Relaxed structures: Y2Mn2Ga2B

Biaxial strain was applied to Y2Mn2Ga2B in the (100) plane. Positive strain is tensile. Indices refer to the conventional cell of the ordered crystal (C2/m). The atoms and the rest of the lattice relaxed, so that the only stress is the imposed one.

Y2Mn2Ga2B (C2/m), relaxed in HSE06:
{"group": "C2/m", "cell": {"a": 10.71, "b": 3.597, "c": 7.328, "beta": 124.33}, "sites": [["B", "2a", 0, 0, 0], ["Ga", "4i", 0.1425, 0, 0.6745], ["Mn", "4i", 0.2007, 0, 0.0641], ["Y", "4i", 0.0696, 0.5, 0.2886]]}

Y2Mn2Ga2B (C2/m), relaxed in HISS (doubtful: it relaxed to a cell whose proportions differ from the given one's by over 8%):
{"group": "C2/m", "cell": {"a": 10.949, "b": 3.547, "c": 7.534, "beta": 126.4}, "sites": [["B", "2a", 0, 0, 0], ["Ga", "4i", 0.1473, 0, 0.6762], ["Mn", "4i", 0.194, 0, 0.0572], ["Y", "4i", 0.0659, 0.5, 0.288]]}

Y2Mn2Ga2B (C2/m), -1% biaxial strain in the (100) plane, relaxed in r2SCAN:
{"group": "C2/m", "cell": {"a": 10.43, "b": 3.715, "c": 7.028, "beta": 122.35}, "sites": [["B", "2a", 0, 0, 0], ["Ga", "4i", 0.1393, 0, 0.6706], ["Mn", "4i", 0.2088, 0, 0.0618], ["Y", "4i", 0.0712, 0.5, 0.2923]]}

Y2Mn2Ga2B (C2/m), -1% biaxial strain in the (100) plane, relaxed in PBEsol:
{"group": "C2/m", "cell": {"a": 10.359, "b": 3.676, "c": 6.963, "beta": 122.16}, "sites": [["B", "2a", 0, 0, 0], ["Ga", "4i", 0.1388, 0, 0.6689], ["Mn", "4i", 0.2095, 0, 0.062], ["Y", "4i", 0.0711, 0.5, 0.2915]]}

Y2Mn2Ga2B (C2/m), -1% biaxial strain in the (100) plane, relaxed in HSE06:
{"group": "C2/m", "cell": {"a": 10.7, "b": 3.561, "c": 7.257, "beta": 123.67}, "sites": [["B", "2a", 0, 0, 0], ["Ga", "4i", 0.1419, 0, 0.6741], ["Mn", "4i", 0.2005, 0, 0.0651], ["Y", "4i", 0.0706, 0.5, 0.2894]]}

Y2Mn2Ga2B (C2/m), -1% biaxial strain in the (100) plane, relaxed in HISS (doubtful: it relaxed to a cell whose proportions differ from the given one's by over 8%):
{"group": "C2/m", "cell": {"a": 10.891, "b": 3.512, "c": 7.454, "beta": 125.56}, "sites": [["B", "2a", 0, 0, 0], ["Ga", "4i", 0.1462, 0, 0.6752], ["Mn", "4i", 0.1949, 0, 0.0595], ["Y", "4i", 0.0672, 0.5, 0.2886]]}

Y2Mn2Ga2B (C2/m), -0.5% biaxial strain in the (100) plane, relaxed in r2SCAN:
{"group": "C2/m", "cell": {"a": 10.429, "b": 3.733, "c": 7.064, "beta": 122.65}, "sites": [["B", "2a", 0, 0, 0], ["Ga", "4i", 0.1395, 0, 0.6709], ["Mn", "4i", 0.209, 0, 0.0613], ["Y", "4i", 0.0707, 0.5, 0.292]]}

Y2Mn2Ga2B (C2/m), -0.5% biaxial strain in the (100) plane, relaxed in PBEsol:
{"group": "C2/m", "cell": {"a": 10.359, "b": 3.694, "c": 6.998, "beta": 122.48}, "sites": [["B", "2a", 0, 0, 0], ["Ga", "4i", 0.1391, 0, 0.6693], ["Mn", "4i", 0.2098, 0, 0.0615], ["Y", "4i", 0.0705, 0.5, 0.2912]]}

Y2Mn2Ga2B (C2/m), -0.5% biaxial strain in the (100) plane, relaxed in HSE06:
{"group": "C2/m", "cell": {"a": 10.706, "b": 3.579, "c": 7.293, "beta": 124.01}, "sites": [["B", "2a", 0, 0, 0], ["Ga", "4i", 0.1422, 0, 0.6743], ["Mn", "4i", 0.2005, 0, 0.0645], ["Y", "4i", 0.0701, 0.5, 0.289]]}

Y2Mn2Ga2B (C2/m), -0.5% biaxial strain in the (100) plane, relaxed in HISS (doubtful: it relaxed to a cell whose proportions differ from the given one's by over 8%):
{"group": "C2/m", "cell": {"a": 10.919, "b": 3.53, "c": 7.493, "beta": 126.0}, "sites": [["B", "2a", 0, 0, 0], ["Ga", "4i", 0.1468, 0, 0.6757], ["Mn", "4i", 0.1944, 0, 0.0583], ["Y", "4i", 0.0665, 0.5, 0.2883]]}

Y2Mn2Ga2B (C2/m), +0.5% biaxial strain in the (100) plane, relaxed in r2SCAN:
{"group": "C2/m", "cell": {"a": 10.428, "b": 3.771, "c": 7.134, "beta": 123.25}, "sites": [["B", "2a", 0, 0, 0], ["Ga", "4i", 0.14, 0, 0.6718], ["Mn", "4i", 0.2094, 0, 0.0602], ["Y", "4i", 0.0697, 0.5, 0.2914]]}

Y2Mn2Ga2B (C2/m), +0.5% biaxial strain in the (100) plane, relaxed in PBEsol:
{"group": "C2/m", "cell": {"a": 10.358, "b": 3.731, "c": 7.068, "beta": 123.11}, "sites": [["B", "2a", 0, 0, 0], ["Ga", "4i", 0.1397, 0, 0.6701], ["Mn", "4i", 0.2102, 0, 0.0604], ["Y", "4i", 0.0695, 0.5, 0.2905]]}

Y2Mn2Ga2B (C2/m), +0.5% biaxial strain in the (100) plane, relaxed in HSE06:
{"group": "C2/m", "cell": {"a": 10.721, "b": 3.615, "c": 7.367, "beta": 124.68}, "sites": [["B", "2a", 0, 0, 0], ["Ga", "4i", 0.1429, 0, 0.6747], ["Mn", "4i", 0.2006, 0, 0.0634], ["Y", "4i", 0.069, 0.5, 0.2883]]}

Y2Mn2Ga2B (C2/m), +0.5% biaxial strain in the (100) plane, relaxed in HISS (doubtful: it relaxed to a cell whose proportions differ from the given one's by over 8%):
{"group": "C2/m", "cell": {"a": 10.965, "b": 3.565, "c": 7.57, "beta": 126.76}, "sites": [["B", "2a", 0, 0, 0], ["Ga", "4i", 0.1476, 0, 0.6766], ["Mn", "4i", 0.1938, 0, 0.0567], ["Y", "4i", 0.0656, 0.5, 0.2878]]}

Y2Mn2Ga2B (C2/m), +1% biaxial strain in the (100) plane, relaxed in r2SCAN:
{"group": "C2/m", "cell": {"a": 10.427, "b": 3.79, "c": 7.169, "beta": 123.54}, "sites": [["B", "2a", 0, 0, 0], ["Ga", "4i", 0.1403, 0, 0.6722], ["Mn", "4i", 0.2096, 0, 0.0597], ["Y", "4i", 0.0693, 0.5, 0.2911]]}

Y2Mn2Ga2B (C2/m), +1% biaxial strain in the (100) plane, relaxed in PBEsol:
{"group": "C2/m", "cell": {"a": 10.358, "b": 3.75, "c": 7.103, "beta": 123.42}, "sites": [["B", "2a", 0, 0, 0], ["Ga", "4i", 0.14, 0, 0.6707], ["Mn", "4i", 0.2103, 0, 0.0599], ["Y", "4i", 0.0691, 0.5, 0.2902]]}

Y2Mn2Ga2B (C2/m), +1% biaxial strain in the (100) plane, relaxed in HSE06:
{"group": "C2/m", "cell": {"a": 10.731, "b": 3.632, "c": 7.404, "beta": 125.03}, "sites": [["B", "2a", 0, 0, 0], ["Ga", "4i", 0.1433, 0, 0.675], ["Mn", "4i", 0.2006, 0, 0.0628], ["Y", "4i", 0.0684, 0.5, 0.2879]]}

Y2Mn2Ga2B (C2/m), +1% biaxial strain in the (100) plane, relaxed in HISS (doubtful: it relaxed to a cell whose proportions differ from the given one's by over 8%):
{"group": "C2/m", "cell": {"a": 10.986, "b": 3.583, "c": 7.608, "beta": 127.13}, "sites": [["B", "2a", 0, 0, 0], ["Ga", "4i", 0.148, 0, 0.677], ["Mn", "4i", 0.1936, 0, 0.056], ["Y", "4i", 0.0652, 0.5, 0.2875]]}

Y2Mn2Ga2B (C2/m), +1% biaxial strain in the (100) plane, other dimensions held, relaxed in r2SCAN:
{"group": "C2/m", "cell": {"a": 10.461, "b": 3.79, "c": 7.17, "beta": 123.22}, "sites": [["B", "2a", 0, 0, 0], ["Ga", "4i", 0.1404, 0, 0.6723], ["Mn", "4i", 0.2092, 0, 0.0594], ["Y", "4i", 0.0692, 0.5, 0.2905]]}

Y2Mn2Ga2B (C2/m), +1% biaxial strain in the (100) plane, other dimensions held, relaxed in PBEsol:
{"group": "C2/m", "cell": {"a": 10.389, "b": 3.75, "c": 7.104, "beta": 123.06}, "sites": [["B", "2a", 0, 0, 0], ["Ga", "4i", 0.1399, 0, 0.6707], ["Mn", "4i", 0.21, 0, 0.0597], ["Y", "4i", 0.0689, 0.5, 0.2895]]}

Y2Mn2Ga2B (C2/m), +1% biaxial strain in the (100) plane, other dimensions held, relaxed in HSE06:
{"group": "C2/m", "cell": {"a": 10.747, "b": 3.632, "c": 7.404, "beta": 124.62}, "sites": [["B", "2a", 0, 0, 0], ["Ga", "4i", 0.1434, 0, 0.6753], ["Mn", "4i", 0.2004, 0, 0.063], ["Y", "4i", 0.0683, 0.5, 0.2874]]}

Y2Mn2Ga2B (C2/m), +1% biaxial strain in the (100) plane, other dimensions held, relaxed in HISS (doubtful: it relaxed to a cell whose proportions differ from the given one's by over 8%):
{"group": "C2/m", "cell": {"a": 10.983, "b": 3.583, "c": 7.607, "beta": 126.65}, "sites": [["B", "2a", 0, 0, 0], ["Ga", "4i", 0.1481, 0, 0.6771], ["Mn", "4i", 0.1936, 0, 0.0564], ["Y", "4i", 0.065, 0.5, 0.2871]]}
